Relaxed structures: Ta3NbO10

Biaxial strain was applied to Ta3NbO10 in the (001) plane. Positive strain is tensile. Indices refer to the conventional cell of the ordered crystal (Amm2). On the tetragonal axes of the simpler crystal in which Nb and Ta aren't told apart, (001) is of the type {001}. The atoms and the rest of the lattice relaxed, so that the only stress is the imposed one.

Ta3NbO10 (Amm2), -1.2% biaxial strain in the (001) plane, relaxed in PBEsol (GPAW):
{"group": "Amm2", "cell": {"a": 7.045, "b": 7.059, "c": 9.543}, "sites": [["Nb", "2b", 0.5, 0, 0.3004], ["O", "2a", 0, 0, 0.0009], ["O", "2b", 0.5, 0, 0.4983], ["O", "4c", 0.2189, 0, 0.6918], ["O", "4c", 0.2815, 0, 0.1944], ["O", "4d", 0, 0.2198, 0.3081], ["O", "4e", 0.5, 0.2198, 0.8061], ["Ta", "2a", 0, 0, 0.2004], ["Ta", "2a", 0, 0, 0.8007], ["Ta", "2b", 0.5, 0, 0.6986]]}

Ta3NbO10 (Amm2), -2.4% biaxial strain in the (001) plane, relaxed in PBEsol (GPAW) (doubtful):
{"group": "Amm2", "cell": {"a": 6.96, "b": 6.974, "c": 9.626}, "sites": [["Nb", "2b", 0.5, 0, 0.3017], ["O", "2a", 0, 0, 0.0009], ["O", "2b", 0.5, 0, 0.4983], ["O", "4c", 0.2167, 0, 0.6895], ["O", "4c", 0.2837, 0, 0.192], ["O", "4d", 0, 0.2175, 0.3105], ["O", "4e", 0.5, 0.2176, 0.8084], ["Ta", "2a", 0, 0, 0.199], ["Ta", "2a", 0, 0, 0.802], ["Ta", "2b", 0.5, 0, 0.6972]]}

Ta3NbO10 (Amm2), -3.6% biaxial strain in the (001) plane, relaxed in PBEsol (GPAW):
{"group": "Amm2", "cell": {"a": 6.874, "b": 6.888, "c": 9.71}, "sites": [["Nb", "2b", 0.5, 0, 0.3031], ["O", "2a", 0, 0, 0.0009], ["O", "2b", 0.5, 0, 0.4984], ["O", "4c", 0.2145, 0, 0.6874], ["O", "4c", 0.286, 0, 0.1899], ["O", "4d", 0, 0.2153, 0.3126], ["O", "4e", 0.5, 0.2155, 0.8105], ["Ta", "2a", 0, 0, 0.1976], ["Ta", "2a", 0, 0, 0.8034], ["Ta", "2b", 0.5, 0, 0.6959]]}

Ta3NbO10 (Amm2), -3.6% biaxial strain in the (001) plane, other dimensions held, relaxed in PBEsol (GPAW):
{"group": "Amm2", "cell": {"a": 6.874, "b": 6.888, "c": 9.465}, "sites": [["Nb", "2b", 0.5, 0, 0.3], ["O", "2a", 0, 0, 0.0008], ["O", "2b", 0.5, 0, 0.4982], ["O", "4c", 0.2151, 0, 0.6826], ["O", "4c", 0.2854, 0, 0.1856], ["O", "4d", 0, 0.216, 0.3171], ["O", "4e", 0.5, 0.2159, 0.8152], ["Ta", "2a", 0, 0, 0.2008], ["Ta", "2a", 0, 0, 0.8], ["Ta", "2b", 0.5, 0, 0.6992]]}
